Relaxed structures: Zr4CN3

A uniaxial stress strained Zr4CN3 along [001]. Positive strain is tensile. Indices refer to the conventional cell of the ordered crystal (Cmmm). On the cubic axes of the simpler crystal in which C and N aren't told apart, [001] is of the type <110>. The atoms and the rest of the lattice relaxed, so that the only stress is the imposed one.

Zr4CN3 (Cmmm), -2% uniaxial strain along [001], relaxed in PBE (VASP):
{"group": "Cmmm", "cell": {"a": 6.59, "b": 9.276, "c": 3.207}, "sites": [["C", "2a", 0, 0, 0], ["N", "2b", 0, 0.5, 0], ["N", "4f", 0.25, 0.25, 0.5], ["Zr", "4h", 0.2477, 0, 0.5], ["Zr", "4i", 0, 0.2476, 0]]}

Zr4CN3 (Cmmm), -1% uniaxial strain along [001], relaxed in PBE (VASP):
{"group": "Cmmm", "cell": {"a": 6.567, "b": 9.263, "c": 3.239}, "sites": [["C", "2a", 0, 0, 0], ["N", "2b", 0, 0.5, 0], ["N", "4f", 0.25, 0.25, 0.5], ["Zr", "4h", 0.2476, 0, 0.5], ["Zr", "4i", 0, 0.2478, 0]]}

Zr4CN3 (Cmmm), +1% uniaxial strain along [001], relaxed in PBE (VASP):
{"group": "Cmmm", "cell": {"a": 6.523, "b": 9.234, "c": 3.305}, "sites": [["C", "2a", 0, 0, 0], ["N", "2b", 0, 0.5, 0], ["N", "4f", 0.25, 0.25, 0.5], ["Zr", "4h", 0.2475, 0, 0.5], ["Zr", "4i", 0, 0.2482, 0]]}

Zr4CN3 (Cmmm), +2% uniaxial strain along [001], relaxed in PBE (VASP):
{"group": "Cmmm", "cell": {"a": 6.503, "b": 9.22, "c": 3.337}, "sites": [["C", "2a", 0, 0, 0], ["N", "2b", 0, 0.5, 0], ["N", "4f", 0.25, 0.25, 0.5], ["Zr", "4h", 0.2474, 0, 0.5], ["Zr", "4i", 0, 0.2484, 0]]}

Zr4CN3 (Cmmm), +2% uniaxial strain along [001], other dimensions held, relaxed in PBE (VASP):
{"group": "Cmmm", "cell": {"a": 6.544, "b": 9.248, "c": 3.337}, "sites": [["C", "2a", 0, 0, 0], ["N", "2b", 0, 0.5, 0], ["N", "4f", 0.25, 0.25, 0.5], ["Zr", "4h", 0.2471, 0, 0.5], ["Zr", "4i", 0, 0.2483, 0]]}
